Relaxed structures: Pt

Superlattices of Pt and Ir were built with (111) interfaces. Each has n planes of Pt and then n of Ir, and n was varied. Each stands free: its atoms and lattice relaxed, so the two kinds of layer share one in-plane lattice. The two pure crystals are given unstrained, in the same structure.

IrPt (R-3m), 1 + 1 superlattice, relaxed in PBEsol (VASP):
{"group": "R-3m", "cell": {"a": 2.747, "c": 13.348}, "sites": [["Ir", "3a", 0, 0, 0], ["Pt", "3b", 0, 0, 0.5]]}

IrPt (R-3m), 1 + 1 superlattice, relaxed in PW91 (GPAW):
{"group": "R-3m", "cell": {"a": 2.779, "c": 13.522}, "sites": [["Ir", "3a", 0, 0, 0], ["Pt", "3b", 0, 0, 0.5]]}

IrPt (R-3m), 1 + 1 superlattice, relaxed in r2SCAN (VASP):
{"group": "R-3m", "cell": {"a": 2.764, "c": 13.42}, "sites": [["Ir", "3a", 0, 0, 0], ["Pt", "3b", 0, 0, 0.5]]}

IrPt (R-3m), 2 + 2 superlattice, relaxed in PBEsol (VASP):
{"group": "R-3m", "cell": {"a": 2.741, "c": 26.843}, "sites": [["Ir", "6c", 0, 0, 0.1271], ["Pt", "6c", 0, 0, 0.3765]]}

IrPt (P-3m1), 3 + 3 superlattice, relaxed in PBEsol (VASP):
{"group": "P-3m1", "cell": {"a": 2.735, "c": 13.47}, "sites": [["Ir", "1b", 0, 0, 0.5], ["Ir", "2d", "1/3", "2/3", 0.339], ["Pt", "1a", 0, 0, 0], ["Pt", "2d", "1/3", "2/3", 0.8282]]}
